Relaxed structures: LiBeAs

Films of LiBeAs with (100) faces were cut to different thicknesses. Each has the bulk's composition, and bare surfaces. Indices refer to the conventional cell of the ordered crystal (P4/nmm). The in-plane lattice was held at the bulk's, and all atoms relaxed.

The (100) surface of LiBeAs (P4/nmm), 9.4 Å film, relaxed in PBE (GPAW):
15
Lattice="3.7535 0 0 0 6.2173 0 0 0 20.5046" pbc="T T F"
As 1.877 4.92 6.385
Li 1.877 2.267 6.668
Be 0 5.981 6.785
Be 1.877 6.189 8.333
As 0 1.43 8.35
Li 0 4.05 8.392
Be 0 0.01 10.252
Li 1.877 2.16 10.252
As 1.877 4.87 10.252
Li 0 4.05 12.112
As 0 1.43 12.154
Be 1.877 6.189 12.172
Be 0 5.981 13.719
Li 1.877 2.267 13.837
As 1.877 4.92 14.119

The (100) surface of LiBeAs (P4/nmm), 11.3 Å film, relaxed in PBE (GPAW):
18
Lattice="3.7535 0 0 0 6.2173 0 0 0 22.3807" pbc="T T F"
As 1.877 4.851 6.43
Li 1.877 2.204 6.653
Be 0 5.927 6.793
As 0 1.386 8.328
Li 0 3.997 8.405
Be 1.877 6.147 8.36
Li 1.877 2.132 10.209
Be 0 6.195 10.247
As 1.877 4.82 10.288
Be 1.877 0.022 12.134
As 0 1.397 12.093
Li 0 4.085 12.172
Be 0 0.07 14.021
Li 1.877 2.22 13.975
As 1.877 4.831 14.053
Be 1.877 0.29 15.588
Li 0 4.013 15.727
As 0 1.366 15.951
